Relaxed structures: Cs2TeBr6

In Cs2TeBr6, every Te atom was replaced by Sn or Pt. Each began in the structure of Cs2TeBr6, and the atoms and the lattice relaxed within its symmetry.

Cs2TeBr6 (Fm-3m), relaxed in r2SCAN (VASP):
{"group": "Fm-3m", "cell": {"a": 11.06}, "sites": [["Br", "24e", 0, 0, 0.2461], ["Cs", "8c", 0.25, 0.25, 0.25], ["Te", "4a", 0, 0, 0]]}
